Relaxed structures: OsBiSe

Films of OsBiSe with (010) faces were cut to different thicknesses. Each has the bulk's composition, and bare surfaces. The in-plane lattice was held at the bulk's, and all atoms relaxed.

OsBiSe (P21/c), relaxed in r2SCAN:
{"group": "P2_1/c", "cell": {"a": 6.573, "b": 6.451, "c": 6.585, "beta": 113.18}, "sites": [["Bi", "4e", 0.1443, 0.638, 0.8771], ["Os", "4e", 0.2966, 0.0131, 0.8029], ["Se", "4e", 0.3531, 0.1349, 0.1783]]}

OsBiSe (P21/c), relaxed in PBEsol:
{"group": "P2_1/c", "cell": {"a": 6.538, "b": 6.413, "c": 6.549, "beta": 113.41}, "sites": [["Bi", "4e", 0.1442, 0.6387, 0.8768], ["Os", "4e", 0.2976, 0.0141, 0.8037], ["Se", "4e", 0.3526, 0.1359, 0.1788]]}

The (010) surface of OsBiSe (P21/c), 6.4 Å film, relaxed in r2SCAN:
12
Lattice="6.5862 0.0132 0 -2.5999 6.0373 0 0 0 17.9854" pbc="T T F"
Bi -1.448 5.269 6.396
Se 3.442 2.112 6.466
Os 1.287 1.822 7.476
Os 2.794 4.167 7.555
Bi 5.425 0.836 8.125
Se 0.46 3.945 8.263
Se 3.753 3.952 9.722
Bi 2.132 0.83 9.86
Os -0.5 4.16 10.431
Os 4.58 1.829 10.51
Se 0.149 2.105 11.52
Bi 1.845 5.276 11.589

The (010) surface of OsBiSe (P21/c), 6.4 Å film, relaxed in PBEsol:
12
Lattice="6.549 0 0 -2.5973 6.0001 0 0 0 17.9854" pbc="T T F"
Bi -1.451 5.235 6.41
Se 3.421 2.091 6.467
Os 1.279 1.812 7.471
Os 2.766 4.126 7.554
Bi 5.393 0.816 8.13
Se 0.447 3.921 8.269
Se 3.721 3.921 9.716
Bi 2.119 0.816 9.856
Os -0.508 4.126 10.431
Os 4.554 1.812 10.514
Se 0.147 2.091 11.519
Bi 1.823 5.235 11.575

The (010) surface of OsBiSe (P21/c), 9.6 Å film, relaxed in r2SCAN:
18
Lattice="6.5862 0.0132 0 -2.5999 6.0373 0 0 0 21.1921" pbc="T T F"
Se 3.463 2.097 6.416
Bi -1.461 5.25 6.385
Os 1.304 1.817 7.428
Os 2.819 4.126 7.586
Bi 5.422 0.843 8.148
Se 0.441 3.925 8.246
Bi 2.116 0.85 9.727
Se 3.773 3.937 9.729
Os -0.533 4.25 10.546
Os 4.519 1.801 10.646
Se 0.213 2.114 11.463
Bi 1.871 5.201 11.465
Se 3.545 2.126 12.947
Bi -1.435 5.207 13.044
Os 1.167 1.925 13.606
Os 2.682 4.234 13.764
Bi 5.448 0.8 14.807
Se 0.524 3.953 14.777

The (010) surface of OsBiSe (P21/c), 9.6 Å film, relaxed in PBEsol:
18
Lattice="6.549 0 0 -2.5973 6.0001 0 0 0 21.1921" pbc="T T F"
Se 3.43 2.083 6.414
Bi -1.479 5.218 6.412
Os 1.285 1.813 7.431
Os 2.78 4.081 7.604
Bi 5.374 0.828 8.152
Se 0.416 3.903 8.266
Bi 2.1 0.836 9.722
Se 3.739 3.91 9.734
Os -0.541 4.214 10.547
Os 4.493 1.786 10.646
Se 0.213 2.09 11.458
Bi 1.851 5.164 11.471
Se 3.536 2.097 12.926
Bi -1.422 5.173 13.04
Os 1.172 1.919 13.588
Os 2.667 4.187 13.761
Bi 5.431 0.782 14.78
Se 0.521 3.917 14.778

The (010) surface of OsBiSe (P21/c), 12.8 Å film, relaxed in r2SCAN:
24
Lattice="6.5862 0.0132 0 -2.5999 6.0373 0 0 0 24.3989" pbc="T T F"
Se 3.468 2.096 6.429
Bi -1.457 5.248 6.368
Os 1.297 1.818 7.419
Os 2.812 4.139 7.563
Bi 5.425 0.842 8.156
Se 0.433 3.933 8.22
Bi 2.106 0.874 9.734
Se 3.757 3.945 9.707
Os -0.544 4.26 10.514
Os 4.51 1.812 10.657
Se 0.237 2.149 11.464
Bi 1.873 5.189 11.473
Se 3.53 2.155 12.935
Bi -1.42 5.182 12.926
Os 1.217 1.805 13.742
Os 2.749 4.267 13.885
Bi 5.399 0.88 14.665
Se 0.464 3.938 14.692
Bi 2.132 0.835 16.243
Se 3.726 3.939 16.179
Os -0.481 4.132 16.836
Os 4.59 1.824 16.98
Se 0.175 2.09 17.97
Bi 1.836 5.255 18.031

The (010) surface of OsBiSe (P21/c), 12.8 Å film, relaxed in PBEsol:
24
Lattice="6.549 0 0 -2.5973 6.0001 0 0 0 24.3989" pbc="T T F"
Se 3.445 2.078 6.445
Bi -1.466 5.214 6.398
Os 1.284 1.809 7.432
Os 2.779 4.096 7.585
Bi 5.388 0.821 8.176
Se 0.414 3.909 8.245
Bi 2.094 0.863 9.744
Se 3.728 3.914 9.717
Os -0.547 4.223 10.519
Os 4.491 1.795 10.673
Se 0.24 2.129 11.476
Bi 1.858 5.15 11.482
Se 3.515 2.129 12.923
Bi -1.416 5.15 12.917
Os 1.217 1.795 13.726
Os 2.728 4.223 13.88
Bi 5.369 0.863 14.655
Se 0.453 3.914 14.682
Bi 2.114 0.821 16.223
Se 3.689 3.909 16.154
Os -0.495 4.096 16.814
Os 4.559 1.809 16.967
Se 0.171 2.078 17.954
Bi 1.808 5.214 18

The (010) surface of OsBiSe (P21/c), 16.0 Å film, relaxed in r2SCAN:
30
Lattice="6.5862 0.0132 0 -2.5999 6.0373 0 0 0 27.6057" pbc="T T F"
Se 3.48 2.087 6.418
Bi -1.446 5.236 6.359
Os 1.308 1.807 7.408
Os 2.823 4.128 7.558
Bi 5.437 0.832 8.146
Se 0.444 3.921 8.213
Bi 2.12 0.86 9.718
Se 3.764 3.939 9.705
Os -0.534 4.252 10.507
Os 4.518 1.802 10.64
Se 0.247 2.137 11.442
Bi 1.877 5.184 11.478
Se 3.545 2.144 12.917
Bi -1.41 5.161 12.929
Os 1.224 1.797 13.712
Os 2.762 4.254 13.894
Bi 5.396 0.889 14.677
Se 0.441 3.906 14.688
Bi 2.109 0.867 16.127
Se 3.739 3.913 16.164
Os -0.532 4.249 16.965
Os 4.52 1.798 17.098
Se 0.222 2.112 17.9
Bi 1.867 5.191 17.887
Se 3.542 2.129 19.393
Bi -1.45 5.219 19.46
Os 1.163 1.923 20.048
Os 2.678 4.243 20.198
Bi 5.433 0.815 21.247
Se 0.507 3.963 21.187

The (010) surface of OsBiSe (P21/c), 16.0 Å film, relaxed in PBEsol:
30
Lattice="6.549 0 0 -2.5973 6.0001 0 0 0 27.6057" pbc="T T F"
Se 3.452 2.072 6.442
Bi -1.459 5.204 6.401
Os 1.291 1.801 7.429
Os 2.786 4.087 7.591
Bi 5.395 0.814 8.175
Se 0.421 3.9 8.248
Bi 2.104 0.85 9.736
Se 3.729 3.911 9.726
Os -0.542 4.218 10.522
Os 4.492 1.788 10.662
Se 0.245 2.119 11.461
Bi 1.856 5.149 11.499
Se 3.525 2.12 12.913
Bi -1.41 5.128 12.932
Os 1.217 1.788 13.702
Os 2.735 4.212 13.904
Bi 5.361 0.872 14.673
Se 0.426 3.88 14.692
Bi 2.095 0.851 16.107
Se 3.707 3.881 16.145
Os -0.541 4.212 16.943
Os 4.493 1.782 17.084
Se 0.223 2.089 17.879
Bi 1.848 5.15 17.87
Se 3.531 2.1 19.357
Bi -1.443 5.186 19.431
Os 1.166 1.914 20.014
Os 2.66 4.199 20.176
Bi 5.411 0.797 21.205
Se 0.5 3.928 21.164
